Relaxed structures from a DFT study of B on Si's site in Si2ON2 (Cmc21)

They can include metastable forms and reference structures, such as a clean host or a free molecule. Learned potentials proposed many of the starting structures, and made any amorphous part.

A periodic cell (BN32O16Si31, charge -1), relaxed in r2SCAN:
80
Lattice="8.8846 -5.5009 0 -8.8846 -5.5009 0 0 -5.5009 -9.712" pbc="T T T"
Si 2.812 -12.996 -9.693
Si -2.831 -12.948 -9.711
B -7.286 -10.207 -9.706
Si 1.582 -10.163 -9.704
Si 2.867 -7.364 -9.698
O 0.154 -15.476 -9.5
O -4.408 -12.676 -9.452
O -0.003 -9.851 -9.486
O 4.403 -12.655 -9.448
N 2.403 -14.513 -9.002
N -2.367 -14.436 -8.962
N -1.944 -11.674 -8.961
N 6.928 -11.676 -8.969
N -6.891 -11.58 -8.989
N -2.497 -8.923 -8.961
N 1.947 -11.679 -8.95
N 2.464 -8.893 -8.948
Si -1.581 -11.818 -7.288
Si 1.581 -11.818 -7.279
Si -6.075 -9.097 -7.345
Si -2.904 -9.073 -7.297
Si 2.873 -9.056 -7.289
Si 6.052 -9.085 -7.313
Si -1.567 -6.335 -7.302
Si 1.58 -6.294 -7.342
O -4.48 -9.378 -7.077
O 4.462 -9.378 -7.108
O 0.007 -6.656 -7.077
O -0.004 -12.1 -7.027
N -2.482 -13.078 -6.534
N 2.467 -13.084 -6.528
N -6.952 -10.32 -6.513
N -1.991 -10.32 -6.53
N 1.983 -10.318 -6.512
N 6.94 -10.332 -6.526
N -2.497 -7.571 -6.534
N 2.482 -7.555 -6.527
Si -1.589 -10.178 -4.864
Si -6.036 -7.42 -4.851
Si -2.876 -7.427 -4.862
Si 6.006 -7.43 -4.865
Si -1.577 -4.675 -4.855
Si 1.578 -10.176 -4.841
Si 2.845 -7.429 -4.847
Si 1.575 -4.671 -4.85
O -0.01 -9.867 -4.648
O -4.451 -7.106 -4.629
O 4.431 -7.118 -4.628
O -0.005 -4.354 -4.599
N -1.963 -11.685 -4.104
N 1.958 -11.667 -4.059
N -6.395 -8.928 -4.087
N -2.495 -8.932 -4.099
N 2.462 -8.926 -4.063
N 6.379 -8.936 -4.102
N -1.956 -6.184 -4.102
N 1.949 -6.174 -4.085
Si -2.847 -9.087 -2.419
Si 2.81 -9.106 -2.363
Si -7.307 -6.285 -2.361
Si -1.578 -6.316 -2.43
Si 1.583 -6.316 -2.413
Si 7.319 -6.333 -2.431
Si -2.902 -3.569 -2.429
Si 2.879 -3.558 -2.413
O 0 -12.192 -2.205
O -4.427 -9.4 -2.186
O 4.415 -9.394 -2.192
O -0.002 -6.611 -2.184
N -1.899 -10.316 -1.678
N -6.367 -7.554 -1.661
N -2.479 -7.571 -1.677
N 2.483 -7.561 -1.664
N 6.362 -7.557 -1.678
N -1.968 -4.81 -1.676
N 1.961 -4.806 -1.663
N 1.926 -10.319 -1.544
Si -1.58 -4.662 -0.006
Si 7.467 -4.687 -0.011
Si -2.898 -1.909 -0.001

A periodic cell (BN32O16Si31, charge +1, atomic moments summing to 1.4 μB), relaxed in r2SCAN:
80
Lattice="8.8846 -5.5009 0 -8.8846 -5.5009 0 0 -5.5009 -9.712" pbc="T T T"
Si 2.823 -12.964 -9.708
Si -2.815 -12.938 -9.708
B -7.285 -10.211 -9.71
Si 1.567 -10.17 -9.71
Si 2.905 -7.409 -9.71
O 0.161 -15.533 -9.519
O 4.404 -12.701 -9.452
O -0.003 -9.858 -9.486
O -4.402 -12.687 -9.435
N 2.37 -14.52 -8.991
N -2.343 -14.424 -8.955
N -1.95 -11.666 -8.953
N 6.911 -11.666 -8.969
N -6.847 -11.569 -8.984
N -2.481 -8.919 -8.96
N 1.944 -11.692 -8.947
N 2.451 -8.897 -8.945
Si -1.59 -11.813 -7.28
Si 1.565 -11.811 -7.271
Si -6.073 -9.093 -7.294
Si -2.895 -9.073 -7.3
Si 2.889 -9.066 -7.285
Si 6.065 -9.083 -7.304
Si -1.579 -6.338 -7.302
Si 1.581 -6.304 -7.298
O 0.01 -6.671 -7.151
O -4.484 -9.378 -7.131
O 4.474 -9.384 -7.133
O -0.011 -12.087 -7.026
N -2.482 -13.077 -6.529
N 2.452 -13.08 -6.529
N -6.956 -10.322 -6.506
N -2.004 -10.319 -6.524
N 1.991 -10.316 -6.513
N 6.953 -10.333 -6.527
N -2.497 -7.573 -6.533
N 2.495 -7.558 -6.529
Si -1.596 -10.171 -4.863
Si 1.563 -10.173 -4.852
Si -6.03 -7.416 -4.852
Si -2.877 -7.422 -4.861
Si 6.01 -7.428 -4.862
Si -1.579 -4.677 -4.853
Si 2.854 -7.421 -4.844
Si 1.564 -4.663 -4.837
O -0.015 -9.867 -4.648
O -4.453 -7.102 -4.637
O 4.432 -7.131 -4.614
O -0.008 -4.355 -4.59
N -1.965 -11.682 -4.101
N 1.959 -11.661 -4.064
N -6.398 -8.921 -4.085
N -2.499 -8.926 -4.098
N 2.45 -8.924 -4.067
N 6.379 -8.936 -4.099
N -1.959 -6.181 -4.1
N 1.951 -6.172 -4.087
Si -2.851 -9.074 -2.422
Si 2.839 -9.076 -2.394
Si -7.318 -6.316 -2.389
Si -1.584 -6.317 -2.431
Si 1.564 -6.306 -2.421
Si 7.302 -6.323 -2.433
Si -2.889 -3.573 -2.429
Si 2.886 -3.568 -2.421
O -0.006 -12.14 -2.182
O -4.428 -9.387 -2.174
O 4.416 -9.389 -2.179
O -0.007 -6.609 -2.178
N -1.908 -10.307 -1.676
N -6.377 -7.551 -1.657
N -2.482 -7.565 -1.671
N 2.455 -7.568 -1.663
N 6.368 -7.559 -1.678
N -1.972 -4.812 -1.672
N 1.966 -4.808 -1.66
N 1.966 -10.325 -1.538
Si -1.579 -4.664 -0.004
Si 7.439 -4.689 -0.016
Si -2.885 -1.919 -0.004

A periodic cell (BN32O16Si31, atomic moments summing to 0.7 μB), relaxed in r2SCAN:
80
Lattice="8.8846 -5.5009 0 -8.8846 -5.5009 0 0 -5.5009 -9.712" pbc="T T T"
Si -2.822 -12.939 -9.711
Si 1.575 -10.165 -9.709
Si 2.889 -7.388 -9.705
O 0.155 -15.503 -9.489
O -0.001 -9.853 -9.484
O -4.405 -12.676 -9.444
O 4.407 -12.69 -9.443
N 2.377 -14.512 -8.995
N -2.357 -14.428 -8.958
N -1.945 -11.669 -8.957
N 6.918 -11.671 -8.968
N -6.866 -11.575 -8.983
N -2.485 -8.923 -8.96
N 1.946 -11.688 -8.949
N 2.463 -8.898 -8.947
Si -1.584 -11.815 -7.284
Si 1.572 -11.813 -7.274
Si -6.074 -9.097 -7.308
Si -2.898 -9.075 -7.3
Si 2.884 -9.063 -7.288
Si 6.06 -9.082 -7.305
Si -1.58 -6.336 -7.299
Si 1.571 -6.302 -7.318
O -4.483 -9.386 -7.116
O 4.47 -9.381 -7.119
O 0.001 -6.668 -7.112
O -0.006 -12.095 -7.028
N -2.481 -13.076 -6.53
N 2.459 -13.081 -6.529
N -6.96 -10.322 -6.511
N -1.996 -10.32 -6.527
N 1.988 -10.317 -6.513
N 6.946 -10.332 -6.526
N -2.504 -7.573 -6.534
N 2.488 -7.556 -6.532
Si -1.591 -10.175 -4.863
Si -2.877 -7.425 -4.859
Si 6.008 -7.427 -4.862
Si -1.58 -4.675 -4.852
Si 1.572 -10.171 -4.845
Si -6.033 -7.418 -4.849
Si 2.852 -7.424 -4.846
Si 1.564 -4.668 -4.842
O -0.011 -9.865 -4.65
O -4.453 -7.104 -4.633
O 4.432 -7.117 -4.628
O -0.009 -4.35 -4.595
N -1.961 -11.682 -4.102
N 1.956 -11.664 -4.062
N -6.396 -8.926 -4.088
N -2.497 -8.93 -4.098
N 2.46 -8.925 -4.067
N 6.376 -8.935 -4.102
N -1.956 -6.184 -4.102
N 1.947 -6.174 -4.091
Si -2.848 -9.079 -2.42
Si 2.827 -9.093 -2.379
Si -7.312 -6.293 -2.371
Si -1.578 -6.316 -2.431
Si 1.573 -6.315 -2.421
Si 7.313 -6.329 -2.432
Si -2.896 -3.572 -2.431
Si 2.882 -3.567 -2.418
O -0.001 -12.166 -2.189
O -4.427 -9.392 -2.178
O 4.418 -9.394 -2.182
O -0.003 -6.615 -2.18
N -1.902 -10.311 -1.675
N -6.377 -7.555 -1.658
N -2.48 -7.567 -1.674
N 2.479 -7.56 -1.669
N 6.367 -7.559 -1.678
N -1.965 -4.811 -1.676
N 1.963 -4.81 -1.663
N 1.939 -10.316 -1.545
Si 2.822 -7.467 0
B -7.288 -4.711 -0.003
Si -1.576 -4.664 -0.008
Si 7.448 -4.688 -0.012
Si -2.887 -1.919 -0.004

A periodic cell (BN64O32Si63, charge -1), relaxed in r2SCAN:
160
Lattice="-8.8846 0 9.712 8.8846 0 9.712 -8.8846 11.0019 0" pbc="T T T"
N -6.409 7.602 0.754
Si -2.833 1.91 2.413
Si -1.57 4.67 2.432
Si -6.027 7.445 2.42
Si -7.313 10.209 2.369
O -4.451 7.103 2.659
O -8.875 9.834 2.664
N -1.93 0.67 3.192
N 1.929 0.681 3.192
N -2.491 3.423 3.183
N -6.938 6.186 3.181
N -6.393 8.954 3.167
Si -6.024 9.088 4.839
Si -1.568 0.82 4.864
Si 1.575 0.823 4.856
Si -6.019 3.56 4.883
Si -2.87 3.565 4.856
Si -7.308 6.329 4.854
Si -1.575 6.32 4.858
Si -11.755 9.075 4.854
O 0.001 1.149 5.123
O -4.442 3.888 5.104
O -8.885 6.645 5.097
O -4.446 9.398 5.093
N -2.505 2.057 5.615
N 2.505 2.061 5.617
N -6.935 4.822 5.613
N -1.946 4.809 5.613
N -6.391 7.576 5.607
N -2.498 7.565 5.611
N -10.826 10.31 5.615
N -6.939 10.319 5.62
N -6.402 2.063 5.651
Si -2.894 1.914 7.288
Si 2.887 1.919 7.288
Si -7.302 4.672 7.289
Si -1.577 4.662 7.288
Si 1.578 4.667 7.286
Si -11.758 7.42 7.282
Si -6.016 7.428 7.281
Si -2.869 7.425 7.286
Si -10.457 10.172 7.289
Si -7.307 10.175 7.291
Si -1.557 10.17 7.285
Si -6.061 1.886 7.353
O -4.46 1.59 7.533
O 4.46 1.589 7.537
O 0.001 4.34 7.53
O -8.881 4.361 7.52
O -4.443 7.101 7.524
O -8.882 9.855 7.538
N -1.95 0.679 8.041
N 1.957 0.681 8.048
N -6.39 3.436 8.04
N -2.515 3.428 8.041
N 2.514 3.432 8.046
N -10.827 6.181 8.038
N -6.935 6.187 8.041
N -1.946 6.178 8.037
N 1.943 6.18 8.042
N -11.38 8.927 8.04
N -6.383 8.933 8.049
N -2.501 8.935 8.038
N -6.963 0.681 8.159
B -7.293 0.799 9.716
Si -1.574 0.825 9.714
Si 1.577 0.826 9.72
Si 7.47 0.819 9.707
Si -11.713 3.55 9.716
Si -6.068 3.497 9.725
Si -2.906 3.565 9.714
Si 2.891 3.572 9.72
Si -10.448 6.324 9.711
Si -7.301 6.315 9.717
Si -1.58 6.319 9.712
Si 1.58 6.338 9.717
Si -14.917 9.143 9.723
Si -11.755 9.073 9.714
Si -6.007 9.077 9.722
Si -2.855 9.092 9.714
O -8.737 1.065 9.933
O 0.002 1.145 9.956
O -4.481 3.847 9.975
O 4.475 3.848 9.969
O -0.003 6.618 9.96
O -8.876 6.651 9.953
O -13.32 9.385 9.965
O -4.434 9.403 9.964
N -6.457 1.982 10.42
N -15.812 10.409 10.43
N -2.499 2.062 10.467
N 2.495 2.069 10.479
N 6.491 2.057 10.468
N -10.818 4.817 10.468
N -6.948 4.802 10.467
N -1.974 4.812 10.465
N 1.979 4.827 10.473
N -11.374 7.562 10.467
N -6.382 7.566 10.476
N -2.496 7.569 10.465
N -10.822 10.313 10.466
N -6.933 10.319 10.481
N -1.92 10.323 10.462
Si -6.057 1.891 12.076
Si -2.896 1.912 12.135
Si 2.884 1.919 12.149
Si -7.31 4.662 12.139
Si -1.577 4.662 12.133
Si 1.585 4.671 12.143
Si -11.76 7.42 12.137
Si -2.866 7.423 12.138
Si -10.46 10.173 12.141
Si -1.555 10.168 12.133
Si -6.015 7.424 12.153
Si -7.306 10.177 12.156
O 4.466 1.599 12.347
O -4.468 1.597 12.358
O 0.004 4.348 12.362
O -8.885 4.358 12.4
O -4.44 7.105 12.39
O -8.884 9.864 12.392
N -1.963 0.676 12.895
N 1.967 0.677 12.916
N -6.393 3.413 12.878
N -2.499 3.42 12.894
N 2.501 3.424 12.912
N -10.84 6.178 12.898
N -6.934 6.175 12.9
N -1.944 6.174 12.89
N -11.379 8.926 12.896
N -6.394 8.93 12.917
N -2.494 8.931 12.893
Si -6.017 3.56 14.55
Si -1.578 0.822 14.566
Si 1.578 0.824 14.594
Si -2.872 3.567 14.567
Si -7.308 6.32 14.574
Si -1.573 6.322 14.563
Si -11.757 9.077 14.569
Si -6.026 9.087 14.597
O -0.004 1.144 14.796
O -4.445 3.894 14.802
O -8.885 6.641 14.812
O -4.443 9.398 14.815
N -2.497 2.063 15.328
N -6.936 4.807 15.322
N -1.947 4.813 15.319
N -6.392 7.567 15.334
N -2.5 7.562 15.32
N -10.83 10.315 15.323
N -6.934 10.331 15.368
Si -2.845 1.907 17.01
Si -1.568 4.672 16.992
Si -6.02 7.435 17.011
Si -7.311 10.214 17.067
O -4.444 7.093 17.239
O -8.883 9.808 17.232
N -2.482 3.427 17.749
N -1.894 0.683 17.753
N -6.375 8.94 17.76

A periodic cell (BN32O16Si31, charge -1), relaxed in HSE06:
80
Lattice="8.8846 -5.5009 0 -8.8846 -5.5009 0 0 -5.5009 -9.712" pbc="T T T"
Si 2.814 -12.995 -9.696
Si -2.835 -12.946 -9.71
B -7.287 -10.206 -9.707
Si 1.581 -10.164 -9.703
Si 2.868 -7.365 -9.698
O 0.152 -15.476 -9.501
O -4.41 -12.68 -9.457
O 4.405 -12.658 -9.455
O -0.003 -9.858 -9.49
N 2.403 -14.509 -8.999
N -2.369 -14.433 -8.959
N -1.95 -11.671 -8.959
N 6.928 -11.672 -8.966
N -6.89 -11.583 -8.987
N -2.493 -8.921 -8.959
N 1.95 -11.679 -8.948
N 2.462 -8.893 -8.946
Si -1.581 -11.818 -7.287
Si 1.578 -11.818 -7.28
Si -6.073 -9.098 -7.342
Si -2.904 -9.074 -7.296
Si 2.875 -9.058 -7.289
Si 6.051 -9.084 -7.31
Si -1.568 -6.336 -7.301
Si 1.579 -6.295 -7.341
O -4.478 -9.373 -7.08
O 4.463 -9.375 -7.11
O 0.005 -6.651 -7.08
O -0.006 -12.095 -7.032
N -2.478 -13.08 -6.531
N 2.461 -13.085 -6.528
N -6.948 -10.323 -6.513
N -1.994 -10.323 -6.527
N 1.986 -10.32 -6.511
N 6.936 -10.334 -6.524
N -2.494 -7.575 -6.531
N 2.48 -7.559 -6.528
Si -1.588 -10.177 -4.863
Si -6.035 -7.421 -4.853
Si -2.877 -7.426 -4.861
Si 6.007 -7.429 -4.863
Si -1.577 -4.674 -4.855
Si 1.575 -4.671 -4.851
Si 1.577 -10.175 -4.842
Si 2.846 -7.429 -4.848
O -0.01 -9.873 -4.653
O -4.451 -7.112 -4.635
O 4.431 -7.125 -4.634
O -0.005 -4.359 -4.605
N -1.966 -11.682 -4.101
N 1.961 -11.665 -4.061
N -6.398 -8.925 -4.086
N -2.491 -8.928 -4.097
N 2.458 -8.925 -4.063
N 6.383 -8.933 -4.099
N -1.96 -6.181 -4.099
N 1.953 -6.172 -4.086
Si -2.847 -9.086 -2.418
Si 2.812 -9.105 -2.364
Si -7.307 -6.287 -2.361
Si -1.577 -6.317 -2.429
Si 1.582 -6.315 -2.415
Si 7.319 -6.332 -2.429
Si -2.902 -3.57 -2.427
Si 2.88 -3.56 -2.414
O -0.001 -12.184 -2.209
O -4.426 -9.395 -2.191
O 4.416 -9.389 -2.196
O -0.001 -6.606 -2.19
N -1.901 -10.316 -1.674
N -6.372 -7.558 -1.659
N -2.475 -7.572 -1.673
N 2.477 -7.562 -1.664
N 6.367 -7.56 -1.675
N -1.971 -4.813 -1.673
N 1.964 -4.809 -1.66
N 1.931 -10.321 -1.548
Si -1.579 -4.662 -0.004
Si 7.469 -4.684 -0.008
Si -2.897 -1.908 0.001

A periodic cell (BN32O16Si31, net moment 1 μB), relaxed in HSE06:
80
Lattice="8.8846 -5.5009 0 -8.8846 -5.5009 0 0 -5.5009 -9.712" pbc="T T T"
Si -2.832 -12.943 -9.709
Si 1.578 -10.154 -9.711
Si 2.884 -7.378 -9.706
O 0.158 -15.451 -9.477
O 0.003 -9.869 -9.488
O -4.409 -12.671 -9.45
O 4.423 -12.724 -9.443
N 2.364 -14.499 -8.99
N -2.365 -14.428 -8.957
N -1.947 -11.671 -8.958
N 6.932 -11.666 -8.967
N -6.881 -11.58 -8.99
N -2.463 -8.918 -8.961
N 1.954 -11.687 -8.945
N 2.47 -8.898 -8.948
Si -1.586 -11.82 -7.285
Si 1.574 -11.806 -7.267
Si -6.068 -9.098 -7.255
Si -2.883 -9.074 -7.307
Si 2.885 -9.057 -7.288
Si 6.054 -9.082 -7.307
Si -1.573 -6.333 -7.297
Si 1.573 -6.307 -7.336
O -4.483 -9.389 -7.179
O 4.467 -9.379 -7.11
O 0.003 -6.657 -7.091
O -0.003 -12.092 -7.039
N -2.479 -13.08 -6.527
N 2.457 -13.083 -6.52
N -6.965 -10.324 -6.506
N -2.004 -10.326 -6.525
N 1.991 -10.318 -6.511
N 6.941 -10.332 -6.523
N -2.508 -7.574 -6.537
N 2.488 -7.553 -6.533
Si -1.59 -10.175 -4.861
Si -2.878 -7.426 -4.86
Si 6.005 -7.425 -4.86
Si -1.588 -4.672 -4.851
Si 1.572 -10.167 -4.843
Si -6.037 -7.414 -4.833
Si 2.851 -7.426 -4.85
Si 1.555 -4.67 -4.833
O -0.011 -9.862 -4.66
O -4.455 -7.111 -4.64
O 4.43 -7.11 -4.629
O -0.016 -4.35 -4.594
N -1.958 -11.682 -4.101
N 1.953 -11.66 -4.061
N -6.396 -8.928 -4.087
N -2.497 -8.928 -4.098
N 2.462 -8.923 -4.063
N 6.367 -8.933 -4.1
N -1.963 -6.182 -4.102
N 1.943 -6.175 -4.092
Si -2.844 -9.086 -2.418
Si 2.819 -9.108 -2.376
Si -7.308 -6.302 -2.368
Si -1.584 -6.319 -2.432
Si 1.565 -6.315 -2.426
Si 7.325 -6.329 -2.432
Si -2.901 -3.572 -2.428
Si 2.89 -3.57 -2.415
O 0.003 -12.184 -2.192
O -4.421 -9.409 -2.184
O 4.414 -9.385 -2.17
O -0.008 -6.615 -2.185
N -1.886 -10.31 -1.674
N -6.366 -7.564 -1.663
N -2.483 -7.572 -1.673
N 2.475 -7.562 -1.67
N 6.369 -7.557 -1.681
N -1.969 -4.813 -1.676
N 1.97 -4.819 -1.661
N 1.93 -10.326 -1.552
Si 2.847 -7.412 -0.025
B -7.331 -4.774 -0.034
Si -1.571 -4.671 -0.011
Si 7.455 -4.676 -0.008
Si -2.858 -1.917 -0.007

A periodic cell (BN32O16Si31, charge +1, net moment 2 μB), relaxed in HSE06:
80
Lattice="8.8846 -5.5009 0 -8.8846 -5.5009 0 0 -5.5009 -9.712" pbc="T T T"
Si 2.826 -12.983 -9.699
Si -2.812 -12.933 -9.704
B -7.319 -10.161 -9.663
Si -1.574 -10.165 -9.71
Si 1.565 -10.178 -9.709
O 0.156 -15.513 -9.578
O 0 -9.852 -9.478
O 4.404 -12.692 -9.45
O -4.408 -12.635 -9.442
N 2.39 -14.533 -8.987
N -2.362 -14.427 -8.957
N 1.945 -11.693 -8.952
N 6.919 -11.672 -8.974
N -6.859 -11.547 -8.982
N -2.486 -8.924 -8.956
N -1.941 -11.669 -8.948
N 2.452 -8.89 -8.947
Si -1.579 -11.82 -7.275
Si 1.565 -11.818 -7.279
Si -6.055 -9.09 -7.307
Si -2.889 -9.079 -7.293
Si 2.888 -9.069 -7.284
Si 6.059 -9.086 -7.303
Si -1.586 -6.339 -7.307
Si 1.572 -6.301 -7.252
O 0.011 -6.666 -7.17
O -4.473 -9.383 -7.095
O 4.468 -9.38 -7.12
O -0.005 -12.11 -7.023
N -2.483 -13.082 -6.527
N 2.467 -13.079 -6.536
N -6.946 -10.319 -6.502
N -1.986 -10.323 -6.52
N 1.977 -10.314 -6.521
N 6.951 -10.337 -6.528
N -2.487 -7.577 -6.53
N 2.499 -7.554 -6.53
Si -1.593 -10.175 -4.857
Si 1.559 -10.17 -4.86
Si -6.014 -7.416 -4.866
Si -2.869 -7.422 -4.859
Si 6.008 -7.433 -4.861
Si -1.58 -4.676 -4.853
Si 2.86 -7.407 -4.847
Si 1.561 -4.654 -4.833
O -0.012 -9.87 -4.622
O -4.445 -7.096 -4.635
O 4.433 -7.121 -4.611
O -0.01 -4.341 -4.603
N -1.968 -11.685 -4.101
N 1.961 -11.662 -4.075
N -6.401 -8.909 -4.085
N -2.499 -8.927 -4.095
N 2.454 -8.918 -4.079
N 6.367 -8.943 -4.098
N -1.949 -6.183 -4.098
N 1.947 -6.165 -4.089
Si -2.855 -9.071 -2.421
Si 2.877 -9.035 -2.426
Si -7.345 -6.36 -2.427
Si -1.575 -6.319 -2.428
Si 1.562 -6.307 -2.421
Si 7.276 -6.327 -2.434
Si -2.886 -3.587 -2.426
Si 2.885 -3.574 -2.427
O -0.02 -12.13 -2.182
O -4.434 -9.371 -2.17
O 4.412 -9.441 -2.168
O -0.002 -6.627 -2.175
N -1.926 -10.314 -1.677
N -2.481 -7.566 -1.667
N 2.467 -7.569 -1.666
N 6.353 -7.569 -1.678
N -6.385 -7.545 -1.657
N -1.961 -4.817 -1.668
N 1.96 -4.805 -1.663
N 1.961 -10.328 -1.541
Si 7.425 -4.692 -0.022
Si -2.893 -1.924 0.001
Si 2.922 -1.931 -0.008

A periodic cell (BN32O16Si31, charge -1), relaxed in DD-RSH-CAM:
80
Lattice="8.8846 -5.5009 0 -8.8846 -5.5009 0 0 -5.5009 -9.712" pbc="T T T"
Si -2.835 -12.954 -9.706
Si 2.813 -13.004 -9.694
B -7.286 -10.216 -9.705
Si -1.584 -10.174 -9.711
Si 1.586 -10.175 -9.7
Si -2.889 -7.418 -9.707
Si 2.862 -7.375 -9.695
O 0.148 -15.542 -9.536
O -4.415 -12.748 -9.495
O 4.409 -12.726 -9.493
O -0.002 -9.931 -9.527
N 2.37 -14.501 -8.984
N 6.9 -11.664 -8.951
N -6.862 -11.581 -8.973
N -2.345 -14.425 -8.943
N -1.987 -11.666 -8.944
N 1.985 -11.675 -8.934
N -2.458 -8.914 -8.943
N 2.43 -8.89 -8.933
Si -1.586 -11.808 -7.283
Si 1.581 -11.809 -7.276
Si -6.076 -9.089 -7.338
Si -2.898 -9.066 -7.291
Si 6.053 -9.074 -7.303
Si 2.871 -9.05 -7.286
Si -1.574 -6.326 -7.294
Si 1.583 -6.285 -7.336
O -0.006 -12.024 -7.07
O -4.477 -9.303 -7.117
O 4.463 -9.305 -7.142
O 0.003 -6.579 -7.113
N -2.444 -13.085 -6.515
N 2.427 -13.09 -6.515
N -6.91 -10.331 -6.5
N -2.027 -10.33 -6.511
N 2.018 -10.327 -6.498
N 6.9 -10.34 -6.509
N -2.461 -7.582 -6.516
N 2.447 -7.567 -6.516
Si -1.591 -10.186 -4.858
Si -2.872 -7.435 -4.856
Si 6.012 -7.439 -4.858
Si -1.582 -4.684 -4.85
Si 1.581 -10.186 -4.839
Si -6.04 -7.431 -4.85
Si 2.843 -7.439 -4.846
Si 1.58 -4.682 -4.849
O -0.009 -9.945 -4.688
O -4.452 -7.184 -4.671
O 4.432 -7.197 -4.671
O -0.005 -4.432 -4.644
N -2.001 -11.675 -4.086
N -6.433 -8.919 -4.072
N -2.454 -8.921 -4.083
N 2.423 -8.919 -4.052
N 6.418 -8.926 -4.083
N -1.995 -6.173 -4.084
N 1.989 -6.166 -4.073
N 1.995 -11.659 -4.048
Si -2.842 -9.075 -2.414
Si 2.81 -9.094 -2.363
Si -7.302 -6.277 -2.357
Si -1.581 -6.307 -2.425
Si 1.587 -6.306 -2.413
Si 7.313 -6.32 -2.424
Si -2.896 -3.562 -2.421
Si 2.875 -3.551 -2.411
O -0.001 -12.109 -2.245
O -4.426 -9.324 -2.229
O 4.416 -9.318 -2.233
O -0.001 -6.535 -2.228
N -1.932 -10.319 -1.657
N -2.439 -7.578 -1.658
N 2.44 -7.569 -1.651
N 6.403 -7.567 -1.66
N -2.004 -4.821 -1.657
N -6.408 -7.567 -1.645
N 1.999 -4.816 -1.646
N 1.965 -10.325 -1.538
Si 7.463 -4.69 -0.001

A periodic cell (BN32O16Si31, net moment 1 μB), relaxed in DD-RSH-CAM:
80
Lattice="8.8846 -5.5009 0 -8.8846 -5.5009 0 0 -5.5009 -9.712" pbc="T T T"
Si -2.834 -12.953 -9.705
Si 1.578 -10.163 -9.708
Si -2.849 -7.427 -9.711
Si 2.876 -7.387 -9.702
O 0.153 -15.498 -9.511
O 4.43 -12.769 -9.484
O -4.414 -12.732 -9.491
O 0 -9.938 -9.524
N 2.361 -14.495 -8.981
N 6.912 -11.662 -8.954
N -6.866 -11.585 -8.982
N -2.346 -14.426 -8.943
N -1.985 -11.668 -8.941
N 1.987 -11.679 -8.931
N -2.431 -8.915 -8.946
N 2.436 -8.895 -8.935
Si -1.587 -11.813 -7.28
Si 1.578 -11.796 -7.264
Si -2.873 -9.065 -7.3
Si 6.052 -9.072 -7.301
Si 2.879 -9.046 -7.285
Si -1.574 -6.322 -7.291
Si 1.578 -6.294 -7.335
O -4.474 -9.322 -7.196
Si -6.053 -9.088 -7.237
O -0.001 -12.031 -7.079
O 4.463 -9.311 -7.137
O 0.005 -6.583 -7.113
N -2.444 -13.085 -6.512
N 2.425 -13.088 -6.507
N -6.924 -10.327 -6.494
N -2.029 -10.331 -6.512
N 2.02 -10.322 -6.499
N 6.902 -10.337 -6.511
N -2.471 -7.58 -6.521
N 2.453 -7.559 -6.52
Si -1.591 -10.187 -4.857
Si -2.872 -7.437 -4.855
Si 6.008 -7.436 -4.855
Si 1.576 -10.178 -4.839
Si -6.039 -7.425 -4.829
Si 2.846 -7.434 -4.847
Si -1.594 -4.683 -4.849
Si 1.558 -4.682 -4.832
O -0.009 -9.934 -4.691
O -4.454 -7.185 -4.674
O 4.428 -7.181 -4.664
O -0.017 -4.42 -4.633
N -1.996 -11.676 -4.086
N 1.991 -11.656 -4.051
N -6.433 -8.923 -4.074
N -2.457 -8.923 -4.085
N 2.426 -8.917 -4.052
N 6.403 -8.928 -4.083
N -2 -6.174 -4.085
N 1.978 -6.167 -4.077
Si -2.84 -9.076 -2.415
Si 2.81 -9.098 -2.372
Si -7.306 -6.294 -2.37
Si -1.589 -6.31 -2.426
Si 1.569 -6.304 -2.423
Si 7.319 -6.321 -2.428
Si -2.901 -3.562 -2.423
Si 2.885 -3.559 -2.412
O 0.002 -12.117 -2.23
O -4.422 -9.341 -2.224
O 4.407 -9.318 -2.207
O -0.008 -6.547 -2.225
N -1.922 -10.318 -1.658
N -2.447 -7.579 -1.658
N 2.442 -7.564 -1.656
N 6.405 -7.566 -1.663
N -2.008 -4.82 -1.661
N -6.404 -7.571 -1.65
N 2.003 -4.824 -1.647
N 1.958 -10.335 -1.543
Si 2.858 -7.4 -0.029
B -7.341 -4.798 -0.038
Si -1.579 -4.685 -0.006
Si 7.452 -4.684 -0.004
